AgInOTe (P3m1)

This crystal was derived from AgInOSe (P3m1; itself made from ZnO by substitution) by replacing Se by Te.

We optimised the atoms and lattice with plane-wave PBE in VASP, keeping the symmetry.

Computing times, on virtual CPUs of a shared server
Method | k-points | One run
PBE (VASP) | 11×11×5 | 69 s on 1 CPU
r2SCAN (VASP) | 11×11×5 | 2.4 min on 2 CPUs
One run is the wall time to compute the 4-atom cell from scratch, at fixed geometry with those k-points, plus any analysis of its bands, orbitals and charges, which differs between methods.

A machine-learned potential finds that this structure, once disturbed, distorts and gains at least 127 meV per atom. The density of states is a broadened average over interpolated bands, and can be 20% or more from the value at the Fermi level itself. The Fermi velocity is from interpolated bands, which at times puts it 10 to 20% too low.

Formation energy (eV/atom): PBE gives −0.408
Volume per atom (Å³): PBE gives 23.37
Density of states at E_F (states/eV per atom): PBE gives 0.43
Mean Fermi velocity (10⁵ m/s): PBE gives 4.6

It has no band gap in PBE. The machine-learned potential MACE-MPA-0 has no result, as it relaxes the crystal to another structure.

The crystal is trigonal (P3m1). Its primitive cell in extended XYZ format, in Å:
4
Lattice="3.7642 0 0 -1.8821 3.2599 0 0 0 7.6194" pbc="T T T"
O 0 0 6.741
Te 1.882 1.087 2.622
Ag 0 0 4.418
In 1.882 1.087 7.253